Relaxed structures: SrAg6F8

One point defect at a time was put into SrAg6F8: F vacancy (7-fold site); Ag vacancy. The perfect cell has 30 atoms. Its lattice was held, and the atoms relaxed.

A neutral F vacancy (7-fold site) in SrAg6F8 (R-3), 30-atom cell, relaxed in PBEsol:
{"group": "R3", "cell": {"a": 9.18, "c": 18.825}, "sites": [["Ag", "9b", 0.0241, 0.8379, 0.6826], ["Ag", "9b", 0.0298, 0.2424, 0.3011], ["Ag", "9b", 0.1208, 0.6945, 0.8614], ["Ag", "9b", 0.1503, 0.4629, 0.4708], ["F", "3a", 0, 0, 0.1471], ["F", "3a", 0, 0, 0.3464], ["F", "3a", 0, 0, 0.881], ["F", "9b", 0.0003, 0.2229, 0.5556], ["F", "9b", 0.0291, 0.7597, 0.4442], ["F", "9b", 0.0349, 0.7578, 0.9608], ["F", "9b", 0.097, 0.3983, 0.7236], ["Sr", "3a", 0, 0, 0.0116], ["Sr", "3a", 0, 0, 0.4803]]}

A neutral Ag vacancy in SrAg6F8 (R-3), 30-atom cell, spin-polarized, relaxed in PBEsol:
29
Lattice="0 5.3001 6.2751 4.59 2.65 -6.2751 -4.59 2.65 -6.2751" pbc="T T T"
F 0.453 5.393 -10.03
Ag 0.858 6.868 -8.543
F 0.831 8.327 -7.069
Ag -0.8 3.783 -7.025
Sr -4.399 2.702 -6.331
Ag 1.741 5.1 -6.342
F -0.418 5.489 -5.739
F 0.887 3.44 -4.27
F -2.658 5.735 -4.003
F 1.54 6.828 -3.854
Ag -0.778 1.68 -3.738
Ag 3.428 5.651 -3.253
Sr -0.329 5.302 -3.136
Ag 2.76 2.788 -2.951
Ag 1.299 8.966 -2.646
F -0.849 7.645 -2.388
F -1.584 3.332 -2.315
F 1.983 4.749 -1.75
F 1.486 1.874 -1.138
F 2.476 8.184 -0.959
F -0.327 5.352 -0.608
Ag 1.64 3.789 0.213
Ag 0.9 7.001 0.268
Ag -1.994 5.087 0.74
F -2.032 7.585 0.687
F -0.816 2.212 0.894
F 3.141 6.642 1.287
Ag 1.785 5.532 2.505
F -0.019 5.037 3.597
